Relaxed structures: SnGe4Te5

A uniaxial stress strained SnGe4Te5 along [100]. Positive strain is tensile. Indices refer to the conventional cell of the ordered crystal (Cm). On the cubic axes of the simpler crystal in which Ge and Sn aren't told apart, [100] is of the type <211>. The atoms and the rest of the lattice relaxed, so that the only stress is the imposed one.

SnGe4Te5 (Cm), -2% uniaxial strain along [100], relaxed in PBEsol (VASP):
{"group": "Cm", "cell": {"a": 7.294, "b": 4.214, "c": 17.823, "beta": 97.89}, "sites": [["Ge", "2a", 0.0136, 0, 0.9985], ["Ge", "2a", 0.1155, 0.5, 0.8042], ["Ge", "2a", 0.31, 0.5, 0.3873], ["Ge", "2a", 0.4118, 0, 0.1931], ["Sn", "2a", 0.2125, 0, 0.5954], ["Te", "2a", 0.0127, 0.5, 0.4962], ["Te", "2a", 0.115, 0, 0.3032], ["Te", "2a", 0.2168, 0.5, 0.1088], ["Te", "2a", 0.3186, 0, 0.9142], ["Te", "2a", 0.4206, 0.5, 0.7201]]}

SnGe4Te5 (Cm), -1% uniaxial strain along [100], relaxed in PBEsol (VASP):
{"group": "Cm", "cell": {"a": 7.369, "b": 4.215, "c": 17.531, "beta": 97.45}, "sites": [["Ge", "2a", 0.1037, 0.5, 0.8076], ["Ge", "2a", 0.2998, 0.5, 0.3907], ["Ge", "2a", 0.3972, 0, 0.1964], ["Ge", "2a", 0.4983, 0.5, 0.002], ["Sn", "2a", 0.209, 0, 0.5991], ["Te", "2a", 0.0249, 0.5, 0.4933], ["Te", "2a", 0.1264, 0, 0.2998], ["Te", "2a", 0.2271, 0.5, 0.1051], ["Te", "2a", 0.3289, 0, 0.9104], ["Te", "2a", 0.4316, 0.5, 0.7165]]}

SnGe4Te5 (Cm), +1% uniaxial strain along [100], relaxed in PBEsol (VASP):
{"group": "Cm", "cell": {"a": 7.518, "b": 4.209, "c": 17.394, "beta": 97.29}, "sites": [["Ge", "2a", 0.1012, 0.5, 0.8084], ["Ge", "2a", 0.2964, 0.5, 0.3919], ["Ge", "2a", 0.3933, 0, 0.1975], ["Ge", "2a", 0.4949, 0.5, 0.0029], ["Sn", "2a", 0.2081, 0, 0.6], ["Te", "2a", 0.0273, 0.5, 0.4928], ["Te", "2a", 0.1286, 0, 0.2991], ["Te", "2a", 0.2295, 0.5, 0.1042], ["Te", "2a", 0.3322, 0, 0.9092], ["Te", "2a", 0.4354, 0.5, 0.7152]]}

SnGe4Te5 (Cm), +2% uniaxial strain along [100], relaxed in PBEsol (VASP):
{"group": "Cm", "cell": {"a": 7.592, "b": 4.206, "c": 17.337, "beta": 97.15}, "sites": [["Ge", "2a", 0.1002, 0.5, 0.8083], ["Ge", "2a", 0.2948, 0.5, 0.392], ["Ge", "2a", 0.3919, 0, 0.1977], ["Ge", "2a", 0.4937, 0.5, 0.003], ["Sn", "2a", 0.2076, 0, 0.6], ["Te", "2a", 0.0282, 0.5, 0.4929], ["Te", "2a", 0.1296, 0, 0.2991], ["Te", "2a", 0.2307, 0.5, 0.1041], ["Te", "2a", 0.3336, 0, 0.909], ["Te", "2a", 0.4368, 0.5, 0.7149]]}

SnGe4Te5 (Cm), +2% uniaxial strain along [100], other dimensions held, relaxed in PBEsol (VASP):
{"group": "Cm", "cell": {"a": 7.592, "b": 4.215, "c": 17.458, "beta": 97.58}, "sites": [["Ge", "2a", 0.0997, 0.5, 0.8088], ["Ge", "2a", 0.2942, 0.5, 0.3925], ["Ge", "2a", 0.3912, 0, 0.1981], ["Ge", "2a", 0.4931, 0.5, 0.0034], ["Sn", "2a", 0.2074, 0, 0.6003], ["Te", "2a", 0.0286, 0.5, 0.4926], ["Te", "2a", 0.1299, 0, 0.2987], ["Te", "2a", 0.2311, 0.5, 0.1037], ["Te", "2a", 0.3342, 0, 0.9086], ["Te", "2a", 0.4375, 0.5, 0.7145]]}
